Relaxed structures: Ti2AlC

One point defect at a time was put into Ti2AlC: C vacancy; Al-on-Ti antisite; N interstitial. The perfect cell has 28 atoms. Its lattice was held, and the atoms relaxed.

Ti2AlC (R-3m), relaxed in r2SCAN+rVV10:
{"group": "R-3m", "cell": {"a": 3.05, "c": 20.62}, "sites": [["Al", "3a", 0, 0, 0], ["C", "3b", 0, 0, 0.5], ["Ti", "6c", 0, 0, 0.2222]]}

A neutral C vacancy in Ti2AlC (R-3m), 28-atom cell, relaxed in r2SCAN:
{"group": "R-3", "cell": {"a": 8.083, "c": 20.664}, "sites": [["Al", "3b", 0, 0, 0.5], ["Al", "18f", 0.0472, 0.2367, 0.167], ["C", "18f", 0.0483, 0.24, 0.6666], ["Ti", "6c", 0, 0, 0.2785], ["Ti", "18f", 0.0468, 0.2386, 0.3887], ["Ti", "18f", 0.0491, 0.2452, 0.9428]]}

A neutral C vacancy in Ti2AlC (R-3m), 28-atom cell, relaxed in PBEsol:
{"group": "R-3", "cell": {"a": 8.038, "c": 20.549}, "sites": [["Al", "3a", 0, 0, 0], ["Al", "18f", 0.0467, 0.8101, 0.6671], ["C", "18f", 0.0481, 0.8085, 0.1665], ["Ti", "6c", 0, 0, 0.2214], ["Ti", "18f", 0.047, 0.8083, 0.8886], ["Ti", "18f", 0.0491, 0.8047, 0.4432]]}

A neutral C vacancy in Ti2AlC (R-3m), 28-atom cell, relaxed in r2SCAN+rVV10:
{"group": "R-3", "cell": {"a": 8.07, "c": 20.62}, "sites": [["Al", "3b", 0, 0, 0.5], ["Al", "18f", 0.0472, 0.2368, 0.167], ["C", "18f", 0.0483, 0.2399, 0.6666], ["Ti", "6c", 0, 0, 0.2783], ["Ti", "18f", 0.0469, 0.2386, 0.3888], ["Ti", "18f", 0.049, 0.2448, 0.9428]]}

A neutral Al-on-Ti antisite in Ti2AlC (R-3m), 28-atom cell, relaxed in r2SCAN:
{"group": "R3", "cell": {"a": 8.083, "c": 20.664}, "sites": [["Al", "3a", 0, 0, 0.1427], ["Al", "3a", 0, 0, 0.9231], ["Al", "9b", 0.0482, 0.2372, 0.8095], ["Al", "9b", 0.1397, 0.7127, 0.1423], ["C", "3a", 0, 0, 0.6422], ["C", "9b", 0.0469, 0.2381, 0.3093], ["C", "9b", 0.1405, 0.7144, 0.6435], ["Ti", "3a", 0, 0, 0.3648], ["Ti", "9b", 0.0476, 0.2355, 0.0313], ["Ti", "9b", 0.05, 0.2409, 0.5872], ["Ti", "9b", 0.1424, 0.7161, 0.9209], ["Ti", "9b", 0.1453, 0.7162, 0.3651]]}

A neutral Al-on-Ti antisite in Ti2AlC (R-3m), 28-atom cell, relaxed in PBEsol:
{"group": "R3", "cell": {"a": 8.038, "c": 20.549}, "sites": [["Al", "3a", 0, 0, 0.0773], ["Al", "3a", 0, 0, 0.8573], ["Al", "9b", 0.0457, 0.8067, 0.5244], ["Al", "9b", 0.1434, 0.4283, 0.8573], ["C", "3a", 0, 0, 0.3578], ["C", "9b", 0.0478, 0.8071, 0.0231], ["C", "9b", 0.1421, 0.4286, 0.3574], ["Ti", "3a", 0, 0, 0.6354], ["Ti", "9b", 0.0491, 0.8089, 0.7457], ["Ti", "9b", 0.0496, 0.8122, 0.3017], ["Ti", "9b", 0.1424, 0.4259, 0.0793], ["Ti", "9b", 0.1453, 0.431, 0.6354]]}

A neutral Al-on-Ti antisite in Ti2AlC (R-3m), 28-atom cell, relaxed in r2SCAN+rVV10:
{"group": "R3", "cell": {"a": 8.07, "c": 20.62}, "sites": [["Al", "3a", 0, 0, 0.0658], ["Al", "3a", 0, 0, 0.2856], ["Al", "9b", 0.0482, 0.2372, 0.9524], ["Al", "9b", 0.1399, 0.7128, 0.2852], ["C", "3a", 0, 0, 0.785], ["C", "9b", 0.0469, 0.2381, 0.4521], ["C", "9b", 0.1405, 0.7144, 0.7863], ["Ti", "3a", 0, 0, 0.5077], ["Ti", "9b", 0.0476, 0.2356, 0.1743], ["Ti", "9b", 0.05, 0.2409, 0.73], ["Ti", "9b", 0.1423, 0.716, 0.0636], ["Ti", "9b", 0.1453, 0.7161, 0.508]]}

A neutral N interstitial in Ti2AlC (R-3m), 28-atom cell, relaxed in r2SCAN:
{"group": "R3", "cell": {"a": 8.083, "c": 20.664}, "sites": [["Al", "3a", 0, 0, 0.7135], ["Al", "9b", 0.0498, 0.2457, 0.3808], ["Al", "9b", 0.1444, 0.7141, 0.7134], ["C", "3a", 0, 0, 0.2078], ["C", "9b", 0.0471, 0.2381, 0.8806], ["C", "9b", 0.1433, 0.7149, 0.2146], ["N", "3a", 0, 0, 0.3404], ["Ti", "3a", 0, 0, 0.4923], ["Ti", "3a", 0, 0, 0.9354], ["Ti", "9b", 0.0494, 0.2412, 0.1577], ["Ti", "9b", 0.0508, 0.239, 0.603], ["Ti", "9b", 0.1401, 0.7125, 0.4918], ["Ti", "9b", 0.1503, 0.7133, 0.9367]]}

A neutral N interstitial in Ti2AlC (R-3m), 28-atom cell, relaxed in PBEsol:
{"group": "R3", "cell": {"a": 8.038, "c": 20.549}, "sites": [["Al", "3a", 0, 0, 0.2863], ["Al", "9b", 0.0465, 0.8105, 0.9534], ["Al", "9b", 0.1378, 0.4211, 0.2855], ["C", "3a", 0, 0, 0.7925], ["C", "9b", 0.0486, 0.8101, 0.4519], ["C", "9b", 0.1422, 0.4285, 0.786], ["N", "3a", 0, 0, 0.6614], ["Ti", "3a", 0, 0, 0.0647], ["Ti", "3a", 0, 0, 0.5073], ["Ti", "9b", 0.0459, 0.8068, 0.1746], ["Ti", "9b", 0.0466, 0.8171, 0.7303], ["Ti", "9b", 0.1412, 0.4251, 0.5089], ["Ti", "9b", 0.1456, 0.4277, 0.0637]]}

A neutral N interstitial in Ti2AlC (R-3m), 28-atom cell, relaxed in r2SCAN+rVV10:
{"group": "R3", "cell": {"a": 8.07, "c": 20.62}, "sites": [["Al", "3a", 0, 0, 0.4278], ["Al", "9b", 0.05, 0.2461, 0.0951], ["Al", "9b", 0.1442, 0.714, 0.4277], ["C", "3a", 0, 0, 0.9221], ["C", "9b", 0.047, 0.2381, 0.5949], ["C", "9b", 0.1434, 0.7149, 0.9289], ["N", "3a", 0, 0, 0.0547], ["Ti", "3a", 0, 0, 0.2063], ["Ti", "3a", 0, 0, 0.6498], ["Ti", "9b", 0.0494, 0.2412, 0.8719], ["Ti", "9b", 0.0508, 0.239, 0.3174], ["Ti", "9b", 0.1401, 0.7125, 0.206], ["Ti", "9b", 0.1502, 0.7133, 0.6511]]}
